Relaxed structures: RbScO2

In RbScO2, one Sc atom in 8 was replaced by Ti, Y or Zr. All runs used one cell of 32 atoms, in which the atoms and the lattice relaxed.

RbScO2 (I-42d), relaxed in r2SCAN:
{"group": "I-42d", "cell": {"a": 5.98, "c": 8.507}, "sites": [["O", "8d", 0.1246, 0.75, 0.625], ["Rb", "4a", 0, 0, 0], ["Sc", "4b", 0, 0, 0.5]]}

RbScO2 (I-42d), relaxed in r2SCAN+rVV10:
{"group": "I-42d", "cell": {"a": 5.972, "c": 8.37}, "sites": [["O", "8d", 0.1279, 0.25, 0.625], ["Rb", "4a", 0, 0, 0], ["Sc", "4b", 0, 0, 0.5]]}

Ti substituting for Sc in RbScO2 (I-42d), 1 in 8, spin-polarized, relaxed in r2SCAN:
{"group": "I-4", "cell": {"a": 8.505, "c": 16.575}, "sites": [["O", "8g", 0.0517, 0.8141, 0.4332], ["O", "8g", 0.0583, 0.3106, 0.1865], ["O", "8g", 0.0715, 0.3196, 0.6845], ["O", "8g", 0.0822, 0.8101, 0.955], ["Rb", "4e", 0, 0, 0.263], ["Rb", "4f", 0, 0.5, 0.0039], ["Rb", "8g", 0.236, 0.2461, 0.8776], ["Sc", "2b", 0, 0, 0.5], ["Sc", "2c", 0, 0.5, 0.25], ["Sc", "2d", 0, 0.5, 0.75], ["Sc", "8g", 0.2451, 0.2532, 0.1215], ["Ti", "2a", 0, 0, 0]]}

Ti substituting for Sc in RbScO2 (I-42d), 1 in 8, spin-polarized, relaxed in PBEsol (doubtful):
{"group": "I-4", "cell": {"a": 8.426, "c": 16.862}, "sites": [["O", "8g", 0.0573, 0.8123, 0.4355], ["O", "8g", 0.0604, 0.3109, 0.1874], ["O", "8g", 0.0685, 0.8224, 0.9454], ["O", "8g", 0.0698, 0.3188, 0.6846], ["Rb", "4e", 0, 0, 0.2583], ["Rb", "4f", 0, 0.5, 0.5004], ["Rb", "8g", 0.2448, 0.2476, 0.8746], ["Sc", "2b", 0, 0, 0.5], ["Sc", "2c", 0, 0.5, 0.25], ["Sc", "2d", 0, 0.5, 0.75], ["Sc", "8g", 0.2453, 0.252, 0.123], ["Ti", "2a", 0, 0, 0]]}

Ti substituting for Sc in RbScO2 (I-42d), 1 in 8, spin-polarized, relaxed in r2SCAN+rVV10:
{"group": "I-4", "cell": {"a": 8.485, "c": 16.34}, "sites": [["O", "8g", 0.0498, 0.8125, 0.4331], ["O", "8g", 0.057, 0.3088, 0.1867], ["O", "8g", 0.0698, 0.3179, 0.6844], ["O", "8g", 0.0808, 0.8083, 0.9555], ["Rb", "4e", 0, 0, 0.2624], ["Rb", "4f", 0, 0.5, 0.0041], ["Rb", "8g", 0.2353, 0.2468, 0.8769], ["Sc", "2b", 0, 0, 0.5], ["Sc", "2c", 0, 0.5, 0.25], ["Sc", "2d", 0, 0.5, 0.75], ["Sc", "8g", 0.245, 0.2533, 0.1214], ["Ti", "2a", 0, 0, 0]]}

Y substituting for Sc in RbScO2 (I-42d), 1 in 8, relaxed in r2SCAN:
{"group": "I-4", "cell": {"a": 8.49, "c": 17.194}, "sites": [["O", "8g", 0.0586, 0.7996, 0.9315], ["O", "8g", 0.0594, 0.3071, 0.6919], ["O", "8g", 0.0659, 0.3155, 0.1871], ["O", "8g", 0.0663, 0.816, 0.4373], ["Rb", "4e", 0, 0, 0.2427], ["Rb", "4f", 0, 0.5, 0.0045], ["Rb", "8g", 0.2427, 0.2433, 0.3705], ["Sc", "2b", 0, 0, 0.5], ["Sc", "2c", 0, 0.5, 0.25], ["Sc", "2d", 0, 0.5, 0.75], ["Sc", "8g", 0.2437, 0.2494, 0.6275], ["Y", "2a", 0, 0, 0]]}

Y substituting for Sc in RbScO2 (I-42d), 1 in 8, relaxed in PBEsol:
{"group": "I-4", "cell": {"a": 8.41, "c": 17.215}, "sites": [["O", "8g", 0.0572, 0.7987, 0.9315], ["O", "8g", 0.0584, 0.3059, 0.6918], ["O", "8g", 0.0646, 0.3142, 0.1871], ["O", "8g", 0.065, 0.8146, 0.4373], ["Rb", "4e", 0, 0, 0.2424], ["Rb", "4f", 0, 0.5, 0.0045], ["Rb", "8g", 0.2428, 0.2431, 0.3702], ["Sc", "2b", 0, 0, 0.5], ["Sc", "2c", 0, 0.5, 0.25], ["Sc", "2d", 0, 0.5, 0.75], ["Sc", "8g", 0.2439, 0.2494, 0.6275], ["Y", "2a", 0, 0, 0]]}

Y substituting for Sc in RbScO2 (I-42d), 1 in 8, relaxed in r2SCAN+rVV10:
{"group": "I-4", "cell": {"a": 8.481, "c": 16.9}, "sites": [["O", "8g", 0.0574, 0.7977, 0.9318], ["O", "8g", 0.0582, 0.3055, 0.6921], ["O", "8g", 0.0634, 0.3137, 0.1868], ["O", "8g", 0.0645, 0.8143, 0.4372], ["Rb", "4e", 0, 0, 0.2436], ["Rb", "4f", 0, 0.5, 0.0051], ["Rb", "8g", 0.2435, 0.2436, 0.371], ["Sc", "2b", 0, 0, 0.5], ["Sc", "2c", 0, 0.5, 0.25], ["Sc", "2d", 0, 0.5, 0.75], ["Sc", "8g", 0.244, 0.2494, 0.6276], ["Y", "2a", 0, 0, 0]]}

Zr substituting for Sc in RbScO2 (I-42d), 1 in 8, relaxed in r2SCAN:
{"group": "I-4", "cell": {"a": 8.528, "c": 17.219}, "sites": [["O", "8g", 0.0619, 0.8167, 0.9369], ["O", "8g", 0.0647, 0.8165, 0.4365], ["O", "8g", 0.0669, 0.3157, 0.1878], ["O", "8g", 0.0688, 0.3151, 0.6888], ["Rb", "4e", 0, 0, 0.247], ["Rb", "4f", 0, 0.5, 0.0015], ["Rb", "8g", 0.2424, 0.2431, 0.3679], ["Sc", "2b", 0, 0, 0.5], ["Sc", "2c", 0, 0.5, 0.25], ["Sc", "2d", 0, 0.5, 0.75], ["Sc", "8g", 0.247, 0.7509, 0.3743], ["Zr", "2a", 0, 0, 0]]}

Zr substituting for Sc in RbScO2 (I-42d), 1 in 8, relaxed in PBEsol:
{"group": "I-4", "cell": {"a": 8.453, "c": 17.219}, "sites": [["O", "8g", 0.0609, 0.8156, 0.9368], ["O", "8g", 0.0635, 0.8153, 0.4365], ["O", "8g", 0.0659, 0.3145, 0.1879], ["O", "8g", 0.0671, 0.3137, 0.6888], ["Rb", "4e", 0, 0, 0.2467], ["Rb", "4f", 0, 0.5, 0.0016], ["Rb", "8g", 0.2421, 0.2433, 0.3682], ["Sc", "2b", 0, 0, 0.5], ["Sc", "2c", 0, 0.5, 0.25], ["Sc", "2d", 0, 0.5, 0.75], ["Sc", "8g", 0.247, 0.7511, 0.3742], ["Zr", "2a", 0, 0, 0]]}

Zr substituting for Sc in RbScO2 (I-42d), 1 in 8, relaxed in r2SCAN+rVV10:
{"group": "I-4", "cell": {"a": 8.516, "c": 16.914}, "sites": [["O", "8g", 0.0601, 0.8142, 0.9372], ["O", "8g", 0.0618, 0.8148, 0.436], ["O", "8g", 0.0644, 0.3136, 0.1876], ["O", "8g", 0.0676, 0.3134, 0.6889], ["Rb", "4e", 0, 0, 0.2485], ["Rb", "4f", 0, 0.5, 0.002], ["Rb", "8g", 0.2437, 0.7558, 0.6321], ["Sc", "2b", 0, 0, 0.5], ["Sc", "2c", 0, 0.5, 0.25], ["Sc", "2d", 0, 0.5, 0.75], ["Sc", "8g", 0.2469, 0.7506, 0.3745], ["Zr", "2a", 0, 0, 0]]}
